KScTe2 (R-3m)

This crystal was built from KLaTe2 (R-3m) by replacing La by Sc.

Structure relaxed by PBEsol in the program VASP. Also run on that structure: G0W0@PBEsol (VASP). Relaxed separately: the machine-learned potential PET-MAD-S 1.6 and LAK (VASP).

Computing times, on virtual CPUs of a shared Intel Xeon server
Method | k-points | One run
PBEsol (VASP) | 7×7×7 | 47 s on 1 CPU
LAK (VASP) | 7×7×7 | 2.9 min on 1 CPU
HSE06 (VASP) | 4×4×4 | 8.2 min on 1 CPU
G0W0@PBEsol (VASP) | 3×3×3 | 9.6 min on 4 CPUs
PET-MAD-S 1.6 | n/a | under 1 s on 1 CPU
One run is the wall time to compute the 4-atom cell from scratch, at fixed geometry with those k-points, plus any analysis of its bands, orbitals and charges, which differs between methods.

The G0W0@PBEsol k-mesh misses a band edge, which was reached by a step of 0.24 eV along the PBEsol bands. Spin-orbit coupling is left out of the properties listed below, though the crystal holds Te.

The crystal is trigonal (R-3m). Its primitive cell in fractional coordinates:
a, b, c = 4.238, 4.238, 8.436 Å; α, β, γ = 90°, 104.55°, 120°
K 0 0.5 0.5
Te 0.5337 0.2669 0.8006
Te 0.4663 0.7331 0.1994
Sc 0 0 0

K has 6 Te at 3.45 Å; Sc has 6 Te at 2.93 Å.

Property | PBEsol | G0W0@PBEsol | PET-MAD-S 1.6 | LAK
Band gap (eV) | 0.66 | 1.89 | n/a | 1.33
Formation energy (eV/atom) | −1.245 | n/a | −1.522 | −1.375
Volume per atom (Å³) | 31.40 | n/a | 32.46 | 33.72
Bulk modulus (GPa) | 33 | n/a | 24 | 33
Harmonic-mean electron mass (m_e) | 0.586 | n/a | n/a | 0.707
Harmonic-mean hole mass (m_e) | 0.26 | n/a | n/a | 0.34
Shear modulus (GPa) | 20 | n/a | 24 | 22
Debye temperature from elasticity (K) | 221 | n/a | 241 | 233
Highest TO phonon at Γ (cm⁻¹) | 237 | n/a | 247 | 228

In PBEsol the gap is indirect; the valence edge is mainly Te p; the conduction edge is mainly Sc d.

At 0 K, PBEsol finds no imaginary vibration at the zone centre.